Relaxed structures: Si4C3Ge

In Si4C3Ge, one C atom in 12 (site 1 of 3) was replaced by B, P or As. All runs used one cell of 32 atoms, in which the atoms and the lattice relaxed.

Si4C3Ge (Pmn21), relaxed in r2SCAN:
{"group": "Pmn2_1", "cell": {"a": 3.218, "b": 5.764, "c": 10.801}, "sites": [["C", "2a", 0, 0.2634, 0.0085], ["C", "2a", 0, 0.2652, 0.4902], ["C", "2a", 0, 0.5753, 0.7508], ["Ge", "2a", 0, 0.9238, 0.2461], ["Si", "2a", 0, 0.291, 0.8336], ["Si", "2a", 0, 0.2914, 0.3145], ["Si", "2a", 0, 0.5774, 0.5696], ["Si", "2a", 0, 0.9124, 0.0346]]}

B substituting for C (site 1 of 3) in Si4C3Ge (Pmn21), 1 in 12, relaxed in r2SCAN:
32
Lattice="6.4234 0 0 3.2117 -5.7793 0.0057 -3.2117 0.0106 -10.9086" pbc="T T T"
C 1.624 -4.252 -10.853
C 4.8 -4.252 -10.853
Si -1.593 -0.482 -10.526
Si 1.593 -0.482 -10.526
Si 0 -3.33 -10.187
Si 3.212 -3.327 -10.137
B 0 -3.368 -8.203
C 3.212 -3.286 -8.166
Ge -1.539 -0.415 -8.216
Ge 1.539 -0.415 -8.216
Si 1.639 -4.084 -7.449
Si 4.785 -4.084 -7.449
Si 3.212 -1.651 -7.289
Si 0 -1.747 -7.208
C 1.626 -4.261 -5.533
C 4.797 -4.261 -5.533
C 3.212 -1.515 -5.381
C 0 -1.508 -5.326
Si 6.423 -5.265 -5.089
Si 3.212 -5.277 -5.029
Si 1.606 -2.443 -4.684
Si 4.817 -2.443 -4.684
Ge 6.423 -5.347 -2.814
Ge 3.212 -5.332 -2.743
C 1.604 -2.451 -2.712
C 4.819 -2.451 -2.712
Si 3.212 -1.67 -2.032
Si 6.423 -1.674 -2.006
Si 4.841 -4.096 -1.821
Si 8.005 -4.096 -1.821
C 3.212 -1.505 -0.149
C 6.423 -1.517 -0.096

B substituting for C (site 1 of 3) in Si4C3Ge (Pmn21), 1 in 12, relaxed in PBEsol:
32
Lattice="6.356 0 0 3.178 -5.7899 0.0057 -3.178 0.0106 -10.9111" pbc="T T T"
C 1.609 -4.264 -10.846
C 4.747 -4.264 -10.846
Si -1.577 -0.479 -10.546
Si 1.577 -0.479 -10.546
Si 0 -3.335 -10.197
Si 3.178 -3.324 -10.135
B 0 -3.388 -8.22
C 3.178 -3.257 -8.176
Ge -1.487 -0.393 -8.226
Ge 1.487 -0.393 -8.226
Si 1.634 -4.069 -7.441
Si 4.722 -4.069 -7.441
Si 3.178 -1.636 -7.276
Si 0 -1.791 -7.18
C 1.611 -4.256 -5.531
C 4.745 -4.256 -5.531
C 3.178 -1.512 -5.375
C 0 -1.509 -5.311
Si 6.356 -5.277 -5.125
Si 3.178 -5.29 -5.044
Si 1.592 -2.451 -4.682
Si 4.764 -2.451 -4.682
Ge 6.356 -5.392 -2.844
Ge 3.178 -5.358 -2.746
C 1.586 -2.47 -2.721
C 4.77 -2.47 -2.721
Si 3.178 -1.697 -2.029
Si 6.356 -1.695 -1.998
Si 4.809 -4.094 -1.803
Si 7.903 -4.094 -1.803
C 3.178 -1.517 -0.149
C 6.356 -1.527 -0.09

P substituting for C (site 1 of 3) in Si4C3Ge (Pmn21), 1 in 12, relaxed in r2SCAN:
32
Lattice="6.595 0 0 3.2975 -5.78 -0.0012 -3.2975 -0.0023 -10.9441" pbc="T T T"
C 1.678 -4.271 -10.913
C 4.917 -4.271 -10.913
Si -1.643 -0.513 -10.595
Si 1.643 -0.513 -10.595
Si 0 -3.352 -10.469
Si 3.298 -3.358 -10.198
Ge -1.686 -0.489 -8.279
Ge 1.686 -0.489 -8.279
C 3.298 -3.36 -8.185
P 0 -3.289 -8.209
Si 1.819 -4.216 -7.399
Si 4.776 -4.216 -7.399
Si 3.298 -1.693 -7.292
Si 0 -1.405 -7.147
C 1.67 -4.26 -5.518
C 4.925 -4.26 -5.518
C 3.298 -1.534 -5.385
C 0 -1.496 -5.286
Si 6.595 -5.273 -5.098
Si 3.298 -5.258 -4.976
Si 1.647 -2.438 -4.689
Si 4.948 -2.438 -4.689
Ge 6.595 -5.326 -2.825
Ge 3.298 -5.311 -2.694
C 1.646 -2.437 -2.729
C 4.949 -2.437 -2.729
Si 3.298 -1.666 -2.084
Si 6.595 -1.682 -2.027
Si 4.983 -4.109 -1.875
Si 8.208 -4.109 -1.875
C 3.298 -1.508 -0.182
C 6.595 -1.541 -0.102

P substituting for C (site 1 of 3) in Si4C3Ge (Pmn21), 1 in 12, relaxed in PBEsol:
32
Lattice="6.4842 0 0 3.2421 -5.8043 -0.0018 -3.2421 -0.0033 -10.9615" pbc="T T T"
C 1.655 -4.296 -10.918
C 4.829 -4.296 -10.918
Si -1.618 -0.511 -10.642
Si 1.618 -0.511 -10.642
Si 0 -3.361 -10.493
Si 3.242 -3.368 -10.205
Ge -1.691 -0.454 -8.319
Ge 1.691 -0.454 -8.319
C 3.242 -3.366 -8.209
P 0 -3.241 -8.234
Si 1.777 -4.216 -7.402
Si 4.707 -4.216 -7.402
Si 3.242 -1.732 -7.274
Si 0 -1.373 -7.135
C 1.64 -4.272 -5.52
C 4.845 -4.272 -5.52
C 3.242 -1.547 -5.379
C 0 -1.495 -5.277
Si 6.484 -5.308 -5.14
Si 3.242 -5.283 -4.997
Si 1.618 -2.458 -4.696
Si 4.866 -2.458 -4.696
Ge 6.484 -5.4 -2.857
Ge 3.242 -5.363 -2.704
C 1.614 -2.469 -2.741
C 4.87 -2.469 -2.741
Si 3.242 -1.71 -2.08
Si 6.484 -1.717 -2.021
Si 4.917 -4.114 -1.849
Si 8.052 -4.114 -1.849
C 3.242 -1.518 -0.183
C 6.484 -1.56 -0.101

As substituting for C (site 1 of 3) in Si4C3Ge (Pmn21), 1 in 12, relaxed in r2SCAN:
32
Lattice="6.6178 0 0 3.3089 -5.7951 -0.0017 -3.3089 -0.0032 -10.981" pbc="T T T"
C 1.691 -4.29 -10.966
C 4.927 -4.29 -10.966
Si 0 -3.368 -10.564
Si -1.644 -0.516 -10.633
Si 1.644 -0.516 -10.633
Si 3.309 -3.377 -10.236
Ge -1.705 -0.488 -8.307
Ge 1.705 -0.488 -8.307
C 3.309 -3.38 -8.208
As 0 -3.27 -8.25
Si 1.851 -4.247 -7.404
Si 4.767 -4.247 -7.404
Si 3.309 -1.708 -7.317
Si 0 -1.328 -7.139
C 1.678 -4.275 -5.525
C 4.94 -4.275 -5.525
C 3.309 -1.541 -5.405
C 0 -1.497 -5.285
Si 6.618 -5.287 -5.112
Si 3.309 -5.271 -4.976
Si 1.649 -2.447 -4.702
Si 4.968 -2.447 -4.702
Ge 6.618 -5.343 -2.843
Ge 3.309 -5.326 -2.691
C 1.651 -2.445 -2.738
C 4.967 -2.445 -2.738
Si 3.309 -1.67 -2.1
Si 6.618 -1.689 -2.032
Si 5.004 -4.125 -1.892
Si 8.231 -4.125 -1.892
C 3.309 -1.507 -0.199
C 6.618 -1.548 -0.101

As substituting for C (site 1 of 3) in Si4C3Ge (Pmn21), 1 in 12, relaxed in PBEsol:
32
Lattice="6.4781 0 0 3.239 -5.813 -0.0066 -3.239 -0.0126 -11.0182" pbc="T T T"
C 1.655 -4.328 -10.992
C 4.823 -4.328 -10.992
Si -1.619 -0.534 -10.713
Si 1.619 -0.534 -10.713
Si 0 -3.386 -10.586
Si 3.239 -3.407 -10.264
Ge -1.784 -0.439 -8.388
Ge 1.784 -0.439 -8.388
C 3.239 -3.431 -8.256
As 0 -3.1 -8.267
Si 1.772 -4.241 -7.421
Si 4.706 -4.241 -7.421
Si 3.239 -1.809 -7.292
Si 0 -1.138 -7.114
C 1.63 -4.293 -5.537
C 4.848 -4.293 -5.537
C 3.239 -1.57 -5.401
C 0 -1.514 -5.285
Si 6.478 -5.328 -5.15
Si 3.239 -5.3 -5.04
Si 1.602 -2.48 -4.716
Si 4.876 -2.48 -4.716
Ge 6.478 -5.418 -2.871
C 1.613 -2.487 -2.758
C 4.865 -2.487 -2.758
Ge 3.239 -5.387 -2.736
Si 3.239 -1.723 -2.098
Si 6.478 -1.731 -2.038
Si 4.904 -4.133 -1.867
Si 8.052 -4.133 -1.867
C 3.239 -1.528 -0.202
C 6.478 -1.582 -0.116
